Relaxed structures: PbCdSn2Se4

A uniaxial stress strained PbCdSn2Se4 along [100]. Positive strain is tensile. Indices refer to the conventional cell of the ordered crystal (P2/m). The atoms and the rest of the lattice relaxed, so that the only stress is the imposed one.

PbCdSn2Se4 (P2/m), relaxed in GAM (VASP):
{"group": "P2/m", "cell": {"a": 7.591, "b": 4.388, "c": 7.601, "beta": 109.51}, "sites": [["Cd", "1f", 0, 0.5, 0.5], ["Pb", "1a", 0, 0, 0], ["Se", "2m", 0.2426, 0, 0.7381], ["Se", "2n", 0.2502, 0.5, 0.2588], ["Sn", "1e", 0.5, 0.5, 0], ["Sn", "1g", 0.5, 0, 0.5]]}

PbCdSn2Se4 (P2/m), relaxed in r2SCAN+SOC (our DFT code):
{"group": "P2/m", "cell": {"a": 7.291, "b": 4.23, "c": 7.346, "beta": 109.47}, "sites": [["Cd", "1f", 0, 0.5, 0.5], ["Pb", "1a", 0, 0, 0], ["Se", "2m", 0.242, 0, 0.7356], ["Se", "2n", 0.2507, 0.5, 0.2619], ["Sn", "1e", 0.5, 0.5, 0], ["Sn", "1g", 0.5, 0, 0.5]]}

PbCdSn2Se4 (P2/m), -1.5% uniaxial strain along [100], relaxed in r2SCAN (our DFT code):
{"group": "P2/m", "cell": {"a": 7.192, "b": 4.25, "c": 7.392, "beta": 109.43}, "sites": [["Cd", "1f", 0, 0.5, 0.5], ["Pb", "1a", 0, 0, 0], ["Se", "2m", 0.2426, 0, 0.7368], ["Se", "2n", 0.2492, 0.5, 0.2619], ["Sn", "1e", 0.5, 0.5, 0], ["Sn", "1g", 0.5, 0, 0.5]]}

PbCdSn2Se4 (P2/m), -1.5% uniaxial strain along [100], relaxed in PBEsol (our DFT code):
{"group": "P2/m", "cell": {"a": 7.107, "b": 4.205, "c": 7.316, "beta": 109.52}, "sites": [["Cd", "1f", 0, 0.5, 0.5], ["Pb", "1a", 0, 0, 0], ["Se", "2m", 0.242, 0, 0.7362], ["Se", "2n", 0.2494, 0.5, 0.2619], ["Sn", "1e", 0.5, 0.5, 0], ["Sn", "1g", 0.5, 0, 0.5]]}

PbCdSn2Se4 (P2/m), -1.5% uniaxial strain along [100], relaxed in r2SCAN+SOC (our DFT code):
{"group": "P2/m", "cell": {"a": 7.182, "b": 4.245, "c": 7.39, "beta": 109.41}, "sites": [["Cd", "1f", 0, 0.5, 0.5], ["Pb", "1a", 0, 0, 0], ["Se", "2m", 0.2429, 0, 0.7363], ["Se", "2n", 0.2499, 0.5, 0.2627], ["Sn", "1e", 0.5, 0.5, 0], ["Sn", "1g", 0.5, 0, 0.5]]}

PbCdSn2Se4 (P2/m), -1.5% uniaxial strain along [100], relaxed in HISS (our DFT code):
{"group": "P2/m", "cell": {"a": 7.175, "b": 4.231, "c": 7.364, "beta": 109.51}, "sites": [["Cd", "1f", 0, 0.5, 0.5], ["Pb", "1a", 0, 0, 0], ["Se", "2m", 0.242, 0, 0.7364], ["Se", "2n", 0.2496, 0.5, 0.2612], ["Sn", "1e", 0.5, 0.5, 0], ["Sn", "1g", 0.5, 0, 0.5]]}

PbCdSn2Se4 (P2/m), -1.5% uniaxial strain along [100], relaxed in HSE06 (VASP):
{"group": "P2/m", "cell": {"a": 7.19, "b": 4.246, "c": 7.381, "beta": 109.51}, "sites": [["Cd", "1f", 0, 0.5, 0.5], ["Pb", "1a", 0, 0, 0], ["Se", "2m", 0.2429, 0, 0.7374], ["Se", "2n", 0.2497, 0.5, 0.2611], ["Sn", "1e", 0.5, 0.5, 0], ["Sn", "1g", 0.5, 0, 0.5]]}

PbCdSn2Se4 (P2/m), -0.75% uniaxial strain along [100], relaxed in r2SCAN (our DFT code):
{"group": "P2/m", "cell": {"a": 7.246, "b": 4.242, "c": 7.37, "beta": 109.45}, "sites": [["Cd", "1f", 0, 0.5, 0.5], ["Pb", "1a", 0, 0, 0], ["Se", "2m", 0.2421, 0, 0.7364], ["Se", "2n", 0.2496, 0.5, 0.2615], ["Sn", "1e", 0.5, 0.5, 0], ["Sn", "1g", 0.5, 0, 0.5]]}

PbCdSn2Se4 (P2/m), -0.75% uniaxial strain along [100], relaxed in PBEsol (our DFT code):
{"group": "P2/m", "cell": {"a": 7.161, "b": 4.198, "c": 7.291, "beta": 109.52}, "sites": [["Cd", "1f", 0, 0.5, 0.5], ["Pb", "1a", 0, 0, 0], ["Se", "2m", 0.2417, 0, 0.7359], ["Se", "2n", 0.2497, 0.5, 0.2616], ["Sn", "1e", 0.5, 0.5, 0], ["Sn", "1g", 0.5, 0, 0.5]]}

PbCdSn2Se4 (P2/m), -0.75% uniaxial strain along [100], relaxed in r2SCAN+SOC (our DFT code):
{"group": "P2/m", "cell": {"a": 7.237, "b": 4.237, "c": 7.368, "beta": 109.43}, "sites": [["Cd", "1f", 0, 0.5, 0.5], ["Pb", "1a", 0, 0, 0], ["Se", "2m", 0.2424, 0, 0.736], ["Se", "2n", 0.2503, 0.5, 0.2623], ["Sn", "1e", 0.5, 0.5, 0], ["Sn", "1g", 0.5, 0, 0.5]]}

PbCdSn2Se4 (P2/m), -0.75% uniaxial strain along [100], relaxed in HISS (our DFT code):
{"group": "P2/m", "cell": {"a": 7.229, "b": 4.223, "c": 7.343, "beta": 109.55}, "sites": [["Cd", "1f", 0, 0.5, 0.5], ["Pb", "1a", 0, 0, 0], ["Se", "2m", 0.2414, 0, 0.736], ["Se", "2n", 0.2501, 0.5, 0.2607], ["Sn", "1e", 0.5, 0.5, 0], ["Sn", "1g", 0.5, 0, 0.5]]}

PbCdSn2Se4 (P2/m), -0.75% uniaxial strain along [100], relaxed in HSE06 (VASP):
{"group": "P2/m", "cell": {"a": 7.245, "b": 4.238, "c": 7.36, "beta": 109.53}, "sites": [["Cd", "1f", 0, 0.5, 0.5], ["Pb", "1a", 0, 0, 0], ["Se", "2m", 0.2425, 0, 0.737], ["Se", "2n", 0.2501, 0.5, 0.2607], ["Sn", "1e", 0.5, 0.5, 0], ["Sn", "1g", 0.5, 0, 0.5]]}

PbCdSn2Se4 (P2/m), +0.75% uniaxial strain along [100], relaxed in r2SCAN (our DFT code):
{"group": "P2/m", "cell": {"a": 7.327, "b": 4.228, "c": 7.356, "beta": 109.54}, "sites": [["Cd", "1e", 0.5, 0.5, 0], ["Pb", "1a", 0, 0, 0], ["Se", "2m", 0.2643, 0, 0.7588], ["Se", "2n", 0.2607, 0.5, 0.2505], ["Sn", "1f", 0, 0.5, 0.5], ["Sn", "1g", 0.5, 0, 0.5]]}

PbCdSn2Se4 (P2/m), +0.75% uniaxial strain along [100], relaxed in PBEsol (our DFT code):
{"group": "P2/m", "cell": {"a": 7.241, "b": 4.185, "c": 7.269, "beta": 109.56}, "sites": [["Cd", "1e", 0.5, 0.5, 0], ["Pb", "1a", 0, 0, 0], ["Se", "2m", 0.2647, 0, 0.759], ["Se", "2n", 0.2609, 0.5, 0.2504], ["Sn", "1f", 0, 0.5, 0.5], ["Sn", "1g", 0.5, 0, 0.5]]}

PbCdSn2Se4 (P2/m), +0.75% uniaxial strain along [100], relaxed in r2SCAN+SOC (our DFT code):
{"group": "P2/m", "cell": {"a": 7.324, "b": 4.223, "c": 7.346, "beta": 109.52}, "sites": [["Cd", "1e", 0.5, 0.5, 0], ["Pb", "1a", 0, 0, 0], ["Se", "2m", 0.2648, 0, 0.7585], ["Se", "2n", 0.2614, 0.5, 0.2512], ["Sn", "1f", 0, 0.5, 0.5], ["Sn", "1g", 0.5, 0, 0.5]]}

PbCdSn2Se4 (P2/m), +0.75% uniaxial strain along [100], relaxed in HISS (our DFT code):
{"group": "P2/m", "cell": {"a": 7.305, "b": 4.208, "c": 7.338, "beta": 109.67}, "sites": [["Cd", "1e", 0.5, 0.5, 0], ["Pb", "1a", 0, 0, 0], ["Se", "2m", 0.2649, 0, 0.7597], ["Se", "2n", 0.2597, 0.5, 0.2511], ["Sn", "1f", 0, 0.5, 0.5], ["Sn", "1g", 0.5, 0, 0.5]]}

PbCdSn2Se4 (P2/m), +0.75% uniaxial strain along [100], relaxed in HSE06 (VASP):
{"group": "P2/m", "cell": {"a": 7.319, "b": 4.222, "c": 7.354, "beta": 109.62}, "sites": [["Cd", "1e", 0.5, 0.5, 0], ["Pb", "1a", 0, 0, 0], ["Se", "2m", 0.2638, 0, 0.7585], ["Se", "2n", 0.2598, 0.5, 0.251], ["Sn", "1f", 0, 0.5, 0.5], ["Sn", "1g", 0.5, 0, 0.5]]}

PbCdSn2Se4 (P2/m), +1.5% uniaxial strain along [100], relaxed in r2SCAN (our DFT code):
{"group": "P2/m", "cell": {"a": 7.306, "b": 4.221, "c": 7.411, "beta": 109.61}, "sites": [["Cd", "1e", 0.5, 0.5, 0], ["Pb", "1a", 0, 0, 0], ["Se", "2m", 0.2648, 0, 0.7593], ["Se", "2n", 0.2602, 0.5, 0.2509], ["Sn", "1f", 0, 0.5, 0.5], ["Sn", "1g", 0.5, 0, 0.5]]}

PbCdSn2Se4 (P2/m), +1.5% uniaxial strain along [100], relaxed in PBEsol (our DFT code):
{"group": "P2/m", "cell": {"a": 7.216, "b": 4.179, "c": 7.324, "beta": 109.61}, "sites": [["Cd", "1e", 0.5, 0.5, 0], ["Pb", "1a", 0, 0, 0], ["Se", "2m", 0.265, 0, 0.7594], ["Se", "2n", 0.2605, 0.5, 0.2508], ["Sn", "1f", 0, 0.5, 0.5], ["Sn", "1g", 0.5, 0, 0.5]]}

PbCdSn2Se4 (P2/m), +1.5% uniaxial strain along [100], relaxed in GAM (VASP):
{"group": "P2/m", "cell": {"a": 7.585, "b": 4.369, "c": 7.705, "beta": 109.86}, "sites": [["Cd", "1e", 0.5, 0.5, 0], ["Pb", "1a", 0, 0, 0], ["Se", "2m", 0.2637, 0, 0.7594], ["Se", "2n", 0.2569, 0.5, 0.2524], ["Sn", "1f", 0, 0.5, 0.5], ["Sn", "1g", 0.5, 0, 0.5]]}

PbCdSn2Se4 (P2/m), +1.5% uniaxial strain along [100], relaxed in r2SCAN+SOC (our DFT code):
{"group": "P2/m", "cell": {"a": 7.304, "b": 4.216, "c": 7.401, "beta": 109.59}, "sites": [["Cd", "1e", 0.5, 0.5, 0], ["Pb", "1a", 0, 0, 0], ["Se", "2m", 0.2652, 0, 0.759], ["Se", "2n", 0.2609, 0.5, 0.2516], ["Sn", "1f", 0, 0.5, 0.5], ["Sn", "1g", 0.5, 0, 0.5]]}

PbCdSn2Se4 (P2/m), +1.5% uniaxial strain along [100], relaxed in HISS (our DFT code):
{"group": "P2/m", "cell": {"a": 7.287, "b": 4.202, "c": 7.393, "beta": 109.74}, "sites": [["Cd", "1e", 0.5, 0.5, 0], ["Pb", "1a", 0, 0, 0], ["Se", "2m", 0.2654, 0, 0.7603], ["Se", "2n", 0.2592, 0.5, 0.2516], ["Sn", "1f", 0, 0.5, 0.5], ["Sn", "1g", 0.5, 0, 0.5]]}

PbCdSn2Se4 (P2/m), +1.5% uniaxial strain along [100], relaxed in HSE06 (VASP):
{"group": "P2/m", "cell": {"a": 7.298, "b": 4.216, "c": 7.409, "beta": 109.7}, "sites": [["Cd", "1e", 0.5, 0.5, 0], ["Pb", "1a", 0, 0, 0], ["Se", "2m", 0.2643, 0, 0.759], ["Se", "2n", 0.2593, 0.5, 0.2515], ["Sn", "1f", 0, 0.5, 0.5], ["Sn", "1g", 0.5, 0, 0.5]]}

PbCdSn2Se4 (P2/m), +1.5% uniaxial strain along [100], other dimensions held, relaxed in r2SCAN (our DFT code):
{"group": "P2/m", "cell": {"a": 7.362, "b": 4.235, "c": 7.411, "beta": 109.77}, "sites": [["Cd", "1e", 0.5, 0.5, 0], ["Pb", "1a", 0, 0, 0], ["Se", "2m", 0.265, 0, 0.7597], ["Se", "2n", 0.2599, 0.5, 0.2511], ["Sn", "1f", 0, 0.5, 0.5], ["Sn", "1g", 0.5, 0, 0.5]]}

PbCdSn2Se4 (P2/m), +1.5% uniaxial strain along [100], other dimensions held, relaxed in PBEsol (our DFT code):
{"group": "P2/m", "cell": {"a": 7.278, "b": 4.191, "c": 7.324, "beta": 109.8}, "sites": [["Cd", "1e", 0.5, 0.5, 0], ["Pb", "1a", 0, 0, 0], ["Se", "2m", 0.2654, 0, 0.7598], ["Se", "2n", 0.2601, 0.5, 0.2511], ["Sn", "1f", 0, 0.5, 0.5], ["Sn", "1g", 0.5, 0, 0.5]]}

PbCdSn2Se4 (P2/m), +1.5% uniaxial strain along [100], other dimensions held, relaxed in r2SCAN+SOC (our DFT code):
{"group": "P2/m", "cell": {"a": 7.357, "b": 4.23, "c": 7.401, "beta": 109.74}, "sites": [["Cd", "1e", 0.5, 0.5, 0], ["Pb", "1a", 0, 0, 0], ["Se", "2m", 0.2654, 0, 0.7593], ["Se", "2n", 0.2606, 0.5, 0.2518], ["Sn", "1f", 0, 0.5, 0.5], ["Sn", "1g", 0.5, 0, 0.5]]}

PbCdSn2Se4 (P2/m), +1.5% uniaxial strain along [100], other dimensions held, relaxed in HSE06 (VASP):
{"group": "P2/m", "cell": {"a": 7.351, "b": 4.23, "c": 7.409, "beta": 109.84}, "sites": [["Cd", "1e", 0.5, 0.5, 0], ["Pb", "1a", 0, 0, 0], ["Se", "2m", 0.2646, 0, 0.7594], ["Se", "2n", 0.259, 0.5, 0.2517], ["Sn", "1f", 0, 0.5, 0.5], ["Sn", "1g", 0.5, 0, 0.5]]}
